Crystal record: NaInS (Cmcm)

This crystal was derived from KInS (Cmcm) by replacing K by Na.

The DFT code relaxed the cell in r2SCAN, with the DFT code's soft PAW datasets, plane waves to 500 eV, Gaussian smearing of 0.1 eV. A copy was also relaxed with the hybrid HSE06, PBEsol and the machine-learned potential PET-MAD-S 1.6.

Computing times, on virtual CPUs of a shared Intel Xeon server
Method | k-points | One run
r2SCAN | 10×7×10 | 3.4 min on 1 CPU
PBEsol | 10×7×10 | 2.6 min on 1 CPU
r2SCAN+SOC | 10×7×10 | 4.6 min on 2 CPUs
HSE06 | 10×7×10 | 1.7 min on 12 CPUs
HISS | 10×7×10 | 82 s on 12 CPUs
PET-MAD-S 1.6 | n/a | under 1 s on 1 CPU
One run is the wall time to compute the 6-atom cell from scratch, at fixed geometry with those k-points, plus any analysis of its bands, orbitals and charges, which differs between methods.

The formation energy's elemental references include the S8 molecule. HSE06 tends to make a metal's bands too wide and its moments too large, so a GGA is often nearer to measurement. The density of states is a broadened average over interpolated bands, and can be 20% or more from the value at the Fermi level itself.

data_NaInS
_symmetry_space_group_name_H-M 'Cmcm'
_symmetry_Int_Tables_number 63
_cell_length_a 3.909
_cell_length_b 14.159
_cell_length_c 5.435
_cell_angle_alpha 90
_cell_angle_beta 90
_cell_angle_gamma 90
loop_
_atom_site_label
_atom_site_fract_x
_atom_site_fract_y
_atom_site_fract_z
S1 0 0.1606 0.25
Na1 0 0.1933 0.75
In1 0 0.5391 0.25

Property | r2SCAN | HSE06 | PBEsol | PET-MAD-S 1.6
Formation energy (eV/atom) | −0.938 | −0.836 | −0.751 | −0.936
Volume per atom (Å³) | 25.07 | 25.44 | 24.57 | 25.10
Bulk modulus (GPa) | n/a | n/a | n/a | 31
Density of states at E_F (states/eV per atom) | 0.08 | 0.04 | 0.08 | n/a
Highest phonon at Γ (cm⁻¹) | 279 | n/a | 274 | 274

It has no band gap in r2SCAN. It has none in HSE06 either.

At 0 K, r2SCAN finds no imaginary vibration at the zone centre.